Relaxed structures: Ti2CuAl

Films of Ti2CuAl with (110) faces were cut to different thicknesses. Each has the bulk's composition, and bare surfaces. Indices refer to the conventional cell of the ordered crystal (Pmmm). On the tetragonal axes of the simpler crystal in which Al and Cu aren't told apart, (110) is of the type {101}. The in-plane lattice was held at the bulk's, and all atoms relaxed.

The (110) surface of Ti2CuAl (Pmmm), 4.7 Å film, relaxed in PBE (GPAW):
8
Lattice="5.3735 0 0 0 4.8754 0 0 0 15.3331" pbc="T T F"
Al 0 3.484 6.014
Cu 2.687 3.484 6.348
Ti 1.269 1.047 6.8
Ti 4.105 1.047 6.8
Ti 1.269 3.484 8.533
Ti 4.105 3.484 8.533
Cu 2.687 1.047 8.985
Al 0 1.047 9.32

The (110) surface of Ti2CuAl (Pmmm), 7.0 Å film, relaxed in PBE (GPAW):
12
Lattice="5.3735 0 0 0 4.8754 0 0 0 17.6662" pbc="T T F"
Al 0 3.088 6.338
Ti 1.33 0.669 6.544
Ti 4.044 0.669 6.544
Cu 2.687 3.101 6.63
Al 0 1.396 8.833
Cu 2.687 1.396 8.833
Ti 1.351 3.833 8.833
Ti 4.023 3.833 8.833
Cu 2.687 4.565 11.037
Ti 1.33 2.122 11.122
Ti 4.044 2.122 11.122
Al 0 4.579 11.328

The (110) surface of Ti2CuAl (Pmmm), 9.3 Å film, relaxed in PBE (GPAW):
16
Lattice="5.3735 0 0 0 4.8754 0 0 0 19.9992" pbc="T T F"
Al 0 3.084 6.35
Ti 1.343 0.665 6.546
Ti 4.031 0.665 6.546
Cu 2.687 3.097 6.621
Al 0 1.399 8.828
Cu 2.687 1.39 8.82
Ti 1.362 3.843 8.832
Ti 4.012 3.843 8.832
Ti 1.362 2.084 11.167
Ti 4.012 2.084 11.167
Al 0 4.528 11.171
Cu 2.687 4.537 11.179
Cu 2.687 2.83 13.378
Ti 1.343 0.387 13.453
Ti 4.031 0.387 13.453
Al 0 2.843 13.649
